MnFeNiB (I-4)

The starting structure is that of Fe2NiB (I-4), with the Fe on one of its sites replaced by Mn.

VASP relaxed the atoms and the lattice in PBE, with PBE PAW potentials (B, Mn_pv, Fe_pv, Ni_pv), a 520 eV cutoff, Gaussian smearing of 0.1 eV and 7×7×7 k-points along the computed cell's own vectors. The spins are collinear and spin–orbit coupling is left out, so no moment has an orbital part. An atom's moment is the part within a sphere round it, so the atoms' moments needn't add up to the cell's. In a test, such moments on V to Ni lay typically 0.2 to 0.4 μB from measured ordered moments. In a test, a search of spin orders like the one below ended with antiparallel spins for three in four known antiferromagnets, and with parallel ones for seven in eight ferromagnets.

Computing times, on virtual CPUs of a shared Intel Xeon server
Method | k-points | Work | Runs | Total CPU time
PBE (VASP) | 7×7×7 | 1 cell of 16 atoms, relaxed | 8 | 36 h
A total includes any relaxation, mostly from another method's geometry, and further runs for band edges, spin states, other properties or references, whose cells and meshes can differ.

The PBE formation energy is against the pure elements, each relaxed by the same method, and has no fitted corrections. In a test on known compounds, such values lay typically 0.05 eV per atom from measured enthalpies, and over 0.18 in one case of ten. It doesn't show whether the crystal is stable against other compounds.

The crystal is tetragonal, I-4 (No. 82), with a = 8.485 Å, c = 4.161 Å. These and the sites are of the conventional cell, and the computed one has 16 atoms.

Element | Site | Position | Spin moment in PBE (μB)
B | 8g | 0.5250, 0.2066, 0.0103 | −0.07
Mn | 8g | 0.0827, 0.0971, 0.2358 | −0.10
Fe | 8g | 0.0144, 0.6425, 0.0084 | 1.76
Ni | 8g | 0.3147, 0.2886, 0.2260 | 0.16

Property | Method and value
Net spin moment of the 16-atom cell | PBE gives 6.83 μB
Formation energy | PBE gives −0.201 eV/atom
Volume | PBE gives 9.36 Å³ per atom

In PBE the state given has parallel spins, and no gap or one of under 0.1 eV. Its spins started with sizes of 4 μB on Mn, 3 μB on Fe and 1.5 μB on Ni. The crystal was first relaxed from a start with parallel spins, and one other pattern of signs was then tried at that geometry. The first state is the one given. The other had antiparallel spins that cancel, and lay 93 meV per atom of Fe above it. An order that wasn't tried may lie lower. The relaxation kept the symmetry of the atoms and their starting spins. Any distortions of under 0.02 Å were then averaged out.